Relaxed structures: NiO

Biaxial strain was applied to a sheet of NiO in its plane. Positive strain is tensile. Only the atoms relaxed in the strained cells.

A sheet of NiO, -2% biaxial strain in its plane, spin-polarized, relaxed in PBE (Quantum ESPRESSO):
2
Lattice="-1.8767 1.8767 0 -1.8767 -1.8767 0 0 0 15.2074" pbc="T T F"
Ni -1.877 0 7.604
O 0 0 7.604

A sheet of NiO, -1% biaxial strain in its plane, spin-polarized, relaxed in PBE (Quantum ESPRESSO):
2
Lattice="-1.8959 1.8959 0 -1.8959 -1.8959 0 0 0 15.2074" pbc="T T F"
Ni -1.896 0 7.604
O 0 0 7.604

A sheet of NiO, +1% biaxial strain in its plane, spin-polarized, relaxed in PBE (Quantum ESPRESSO):
2
Lattice="-1.9342 1.9342 0 -1.9342 -1.9342 0 0 0 15.2074" pbc="T T F"
Ni -1.934 0 7.604
O 0 0 7.604

A sheet of NiO, +2% biaxial strain in its plane, spin-polarized, relaxed in PBE (Quantum ESPRESSO):
2
Lattice="-1.9533 1.9533 0 -1.9533 -1.9533 0 0 0 15.2074" pbc="T T F"
Ni -1.953 0 7.604
O 0 0 7.604
